Relaxed structures: CuAsS

Films of CuAsS with (100) faces were cut to different thicknesses. Each has the bulk's composition, and bare surfaces. The in-plane lattice was held at the bulk's, and all atoms relaxed.

The (100) surface of CuAsS (Pnma), 5.6 Å film, relaxed in r2SCAN:
6
Lattice="3.7712 0 0 0 5.4071 0 0 0 16.9486" pbc="T T F"
S 0.943 1.633 6.502
Cu 2.828 2.725 6.95
As 2.828 4.587 8.355
As 0.943 0.82 8.594
Cu 0.943 2.682 9.999
S 2.828 3.774 10.446

The (100) surface of CuAsS (Pnma), 5.6 Å film, relaxed in PBEsol:
6
Lattice="3.7547 0 0 0 5.3557 0 0 0 16.9486" pbc="T T F"
S 0.939 1.615 6.487
Cu 2.816 2.661 6.968
As 2.816 4.533 8.353
As 0.939 0.822 8.596
Cu 0.939 2.694 9.981
S 2.816 3.741 10.462

The (100) surface of CuAsS (Pnma), 11.3 Å film, relaxed in r2SCAN:
12
Lattice="3.7712 0 0 0 5.4071 0 0 0 22.5754" pbc="T T F"
S 0.943 1.722 6.494
Cu 2.828 2.811 6.905
As 2.828 4.668 8.306
As 0.943 0.898 8.591
Cu 0.943 2.413 10.437
S 2.828 3.71 10.358
Cu 2.828 5.116 12.139
S 0.943 1.006 12.217
As 2.828 3.602 13.985
As 0.943 1.964 14.269
Cu 0.943 0.108 15.671
S 2.828 4.425 16.082

The (100) surface of CuAsS (Pnma), 11.3 Å film, relaxed in PBEsol:
12
Lattice="3.7547 0 0 0 5.3557 0 0 0 22.5754" pbc="T T F"
S 0.939 1.71 6.505
Cu 2.816 2.759 6.934
As 2.816 4.623 8.317
As 0.939 0.903 8.62
S 2.816 3.664 10.38
Cu 0.939 2.408 10.458
Cu 2.816 5.086 12.117
S 0.939 0.986 12.196
As 2.816 3.581 13.956
As 0.939 1.945 14.258
Cu 0.939 0.081 15.642
S 2.816 4.388 16.071

The (100) surface of CuAsS (Pnma), 16.9 Å film, relaxed in r2SCAN:
18
Lattice="3.7712 0 0 0 5.4071 0 0 0 28.2021" pbc="T T F"
S 0.943 1.654 6.472
Cu 2.828 2.744 6.884
As 2.828 4.602 8.284
As 0.943 0.832 8.57
S 2.828 3.642 10.336
Cu 0.943 2.344 10.42
Cu 2.828 5.047 12.127
S 0.943 0.934 12.195
As 2.828 3.521 13.947
As 0.943 1.886 14.255
S 2.828 4.474 16.007
Cu 0.943 0.36 16.075
Cu 2.828 3.063 17.782
S 0.943 1.765 17.867
As 2.828 4.575 19.632
As 0.943 0.805 19.918
Cu 0.943 2.663 21.318
S 2.828 3.754 21.73

The (100) surface of CuAsS (Pnma), 16.9 Å film, relaxed in PBEsol:
18
Lattice="3.7547 0 0 0 5.3557 0 0 0 28.2021" pbc="T T F"
S 0.939 1.641 6.507
Cu 2.816 2.691 6.934
As 2.816 4.557 8.316
As 0.939 0.837 8.622
S 2.816 3.596 10.378
Cu 0.939 2.34 10.464
Cu 2.816 5.015 12.129
S 0.939 0.912 12.194
As 2.816 3.492 13.935
As 0.939 1.864 14.267
S 2.816 4.444 16.008
Cu 0.939 0.341 16.073
Cu 2.816 3.016 17.738
S 0.939 1.76 17.824
As 2.816 4.519 19.58
As 0.939 0.799 19.886
Cu 0.939 2.664 21.268
S 2.816 3.714 21.696

The (100) surface of CuAsS (Pnma), 22.5 Å film, relaxed in r2SCAN:
24
Lattice="3.7712 0 0 0 5.4071 0 0 0 33.8289" pbc="T T F"
S 0.943 1.687 6.45
Cu 2.828 2.778 6.862
As 2.828 4.636 8.263
As 0.943 0.866 8.548
S 2.828 3.676 10.314
Cu 0.943 2.378 10.397
Cu 2.828 5.08 12.106
S 0.943 0.967 12.173
As 2.828 3.554 13.926
As 0.943 1.919 14.233
S 2.828 4.507 15.986
Cu 0.943 0.395 16.056
S 0.943 1.803 17.843
Cu 2.828 3.099 17.773
As 2.828 4.622 19.596
As 0.943 0.85 19.903
Cu 0.943 2.376 21.723
S 2.828 3.671 21.656
Cu 2.828 5.081 23.432
S 0.943 0.972 23.515
As 2.828 3.569 25.281
As 0.943 1.932 25.566
Cu 0.943 0.075 26.967
S 2.828 4.391 27.379

The (100) surface of CuAsS (Pnma), 22.5 Å film, relaxed in PBEsol:
24
Lattice="3.7547 0 0 0 5.3557 0 0 0 33.8289" pbc="T T F"
S 0.939 1.677 6.507
Cu 2.816 2.728 6.934
As 2.816 4.592 8.317
As 0.939 0.872 8.622
S 2.816 3.63 10.379
Cu 0.939 2.375 10.464
Cu 2.816 5.048 12.131
S 0.939 0.945 12.193
As 2.816 3.523 13.936
As 0.939 1.894 14.267
S 2.816 4.476 16.008
Cu 0.939 0.374 16.077
S 0.939 1.798 17.82
Cu 2.816 3.051 17.752
As 2.816 4.572 19.562
As 0.939 0.845 19.893
S 2.816 3.623 21.636
Cu 0.939 2.37 21.698
S 0.939 0.953 23.45
Cu 2.816 5.052 23.364
As 2.816 3.55 25.206
As 0.939 1.914 25.512
Cu 0.939 0.05 26.895
S 2.816 4.355 27.322
